Relaxed structures: K2TaNbO6

Biaxial strain was applied to K2TaNbO6 in the (001) plane. Positive strain is tensile. The atoms and the rest of the lattice relaxed, so that the only stress is the imposed one.

K2TaNbO6 (Fm-3m), -0.8% biaxial strain in the (001) plane, relaxed in PBE (GPAW):
{"group": "I4/mmm", "cell": {"a": 5.645, "c": 8.072}, "sites": [["K", "4d", 0, 0.5, 0.25], ["Nb", "2a", 0, 0, 0], ["O", "4e", 0, 0, 0.2499], ["O", "8h", 0.2494, 0.2494, 0], ["Ta", "2b", 0, 0, 0.5]]}

K2TaNbO6 (Fm-3m), -1.6% biaxial strain in the (001) plane, relaxed in PBE (GPAW):
{"group": "I4/mmm", "cell": {"a": 5.599, "c": 8.098}, "sites": [["K", "4d", 0, 0.5, 0.25], ["Nb", "2a", 0, 0, 0], ["O", "4e", 0, 0, 0.2501], ["O", "8h", 0.2492, 0.2492, 0], ["Ta", "2b", 0, 0, 0.5]]}

K2TaNbO6 (Fm-3m), -2.4% biaxial strain in the (001) plane, relaxed in PBE (GPAW):
{"group": "I4/mmm", "cell": {"a": 5.554, "c": 8.125}, "sites": [["K", "4d", 0, 0.5, 0.25], ["Nb", "2a", 0, 0, 0], ["O", "4e", 0, 0, 0.2504], ["O", "8h", 0.249, 0.249, 0], ["Ta", "2b", 0, 0, 0.5]]}

K2TaNbO6 (Fm-3m), -2.4% biaxial strain in the (001) plane, other dimensions held, relaxed in PBE (GPAW):
{"group": "I4/mmm", "cell": {"a": 5.554, "c": 8.048}, "sites": [["K", "4d", 0, 0.5, 0.25], ["Nb", "2a", 0, 0, 0], ["O", "4e", 0, 0, 0.25], ["O", "8h", 0.2491, 0.2491, 0], ["Ta", "2b", 0, 0, 0.5]]}
